Relaxed structures: Mo3ReS8

Biaxial strain was applied to Mo3ReS8 in the (0001) plane. Positive strain is tensile. The atoms and the rest of the lattice relaxed, so that the only stress is the imposed one.

Mo3ReS8 (P-6m2), spin-polarized, unstable to distortion according to a learned potential, relaxed in PBE+D3(BJ):
{"group": "P-6m2", "cell": {"a": 3.148, "c": 24.02}, "sites": [["Mo", "1f", "2/3", "1/3", 0.5], ["Mo", "2h", "1/3", "2/3", 0.2484], ["Re", "1e", "2/3", "1/3", 0], ["S", "2h", "1/3", "2/3", 0.0649], ["S", "2h", "1/3", "2/3", 0.4348], ["S", "2i", "2/3", "1/3", 0.1831], ["S", "2i", "2/3", "1/3", 0.3136]]}

Mo3ReS8 (P-6m2), -3% biaxial strain in the (0001) plane, spin-polarized, relaxed in PBE+D3(BJ):
{"group": "P-6m2", "cell": {"a": 3.054, "c": 24.462}, "sites": [["Mo", "1f", "2/3", "1/3", 0.5], ["Mo", "2h", "1/3", "2/3", 0.2502], ["Re", "1e", "2/3", "1/3", 0], ["S", "2h", "1/3", "2/3", 0.0668], ["S", "2h", "1/3", "2/3", 0.4346], ["S", "2i", "2/3", "1/3", 0.1847], ["S", "2i", "2/3", "1/3", 0.3156]]}

Mo3ReS8 (P-6m2), -1.5% biaxial strain in the (0001) plane, spin-polarized, relaxed in PBE+D3(BJ):
{"group": "P-6m2", "cell": {"a": 3.101, "c": 24.23}, "sites": [["Mo", "1f", "2/3", "1/3", 0.5], ["Mo", "2h", "1/3", "2/3", 0.2492], ["Re", "1e", "2/3", "1/3", 0], ["S", "2h", "1/3", "2/3", 0.066], ["S", "2h", "1/3", "2/3", 0.4347], ["S", "2i", "2/3", "1/3", 0.1838], ["S", "2i", "2/3", "1/3", 0.3146]]}

Mo3ReS8 (P-6m2), +1.5% biaxial strain in the (0001) plane, spin-polarized, relaxed in PBE+D3(BJ):
{"group": "P-6m2", "cell": {"a": 3.195, "c": 23.867}, "sites": [["Mo", "1f", "2/3", "1/3", 0.5], ["Mo", "2h", "1/3", "2/3", 0.248], ["Re", "1e", "2/3", "1/3", 0], ["S", "2h", "1/3", "2/3", 0.0636], ["S", "2h", "1/3", "2/3", 0.435], ["S", "2i", "2/3", "1/3", 0.183], ["S", "2i", "2/3", "1/3", 0.313]]}

Mo3ReS8 (P-6m2), +3% biaxial strain in the (0001) plane, spin-polarized, relaxed in PBE+D3(BJ):
{"group": "P-6m2", "cell": {"a": 3.242, "c": 23.744}, "sites": [["Mo", "1f", "2/3", "1/3", 0.5], ["Mo", "2h", "1/3", "2/3", 0.248], ["Re", "1e", "2/3", "1/3", 0], ["S", "2h", "1/3", "2/3", 0.0625], ["S", "2h", "1/3", "2/3", 0.4354], ["S", "2i", "2/3", "1/3", 0.1834], ["S", "2i", "2/3", "1/3", 0.3126]]}

Mo3ReS8 (P-6m2), +3% biaxial strain in the (0001) plane, other dimensions held, spin-polarized, relaxed in PBE+D3(BJ):
{"group": "P-6m2", "cell": {"a": 3.242, "c": 24.02}, "sites": [["Mo", "1f", "2/3", "1/3", 0.5], ["Mo", "2h", "1/3", "2/3", 0.2479], ["Re", "1e", "2/3", "1/3", 0], ["S", "2h", "1/3", "2/3", 0.0618], ["S", "2h", "1/3", "2/3", 0.436], ["S", "2i", "2/3", "1/3", 0.184], ["S", "2i", "2/3", "1/3", 0.3118]]}
